Relaxed structures: FeNiB2

In FeNiB2, one B atom in 16 (next to 2 B, 3 Fe and 4 Ni) was replaced by C, P or S. All runs used one cell of 32 atoms, in which the atoms and the lattice relaxed.

C substituting for B (next to 2 B, 3 Fe and 4 Ni) in FeNiB2 (Pmn21), 1 in 16, spin-polarized, relaxed in PBE:
32
Lattice="0 5.4189 3.9491 0 -5.4249 3.957 5.9206 -0.003 3.953" pbc="T T T"
Fe 0 0.468 0.47
Fe 1.424 -0.422 2.437
B 0 1.137 2.456
Ni 1.499 -3.088 3.481
B 0 -1.51 3.497
B 2.968 -1.48 3.47
Ni 1.503 2.307 3.464
C 0 4.089 3.555
B 1.486 -1.13 4.431
B 4.485 -1.139 4.403
Fe 0 0.393 4.434
Fe 2.946 0.377 4.435
B 1.436 4.283 4.399
Ni 0 3.041 5.435
Ni 2.949 3.088 5.45
B 1.484 -3.941 5.455
Ni 0 -2.329 5.465
Ni 2.972 -2.333 5.453
B 1.486 1.462 5.457
B 4.436 1.48 5.451
B 2.95 -4.327 6.407
Fe 1.458 -0.399 6.418
Fe 4.497 -0.425 6.39
B 0 1.144 6.394
B 2.971 1.095 6.403
Ni 4.421 -3.091 7.434
B 2.952 -1.483 7.423
Ni 4.417 2.304 7.417
B 4.435 -1.133 8.384
Fe 2.975 0.374 8.388
B 4.434 1.459 9.41
Fe 4.463 -0.402 10.371

S substituting for B (next to 2 B, 3 Fe and 4 Ni) in FeNiB2 (Pmn21), 1 in 16, relaxed in PBE:
32
Lattice="0 5.383 3.939 0 -5.3987 3.9601 6.1313 -0.0078 3.9496" pbc="T T T"
Fe 0 0.417 0.474
Fe 1.54 -0.4 2.449
B 0 1.047 2.443
S 0 3.902 3.399
Ni 1.55 -3.083 3.474
B 3.038 -1.463 3.483
B 0 -1.449 3.458
Ni 1.586 2.27 3.477
B 1.524 -1.107 4.4
Fe 0 0.385 4.435
Fe 3.034 0.406 4.439
B 4.45 -1.058 4.503
B 1.682 4.333 4.492
B 1.533 -3.967 5.447
Ni 0 -2.396 5.386
B 4.598 1.423 5.437
Ni 3.042 -2.336 5.465
B 1.533 1.451 5.458
Ni 0 3.035 5.469
Ni 3.09 3.055 5.454
B 3.055 -4.285 6.399
Fe 1.574 -0.378 6.398
Fe 4.592 -0.408 6.399
B 0 1.114 6.379
B 3.077 1.106 6.389
Ni 4.582 -3.091 7.423
B 3.093 -1.471 7.433
Ni 4.546 2.262 7.426
B 4.608 -1.115 8.35
Fe 3.098 0.398 8.389
B 4.598 1.443 9.407
Fe 4.557 -0.385 10.347
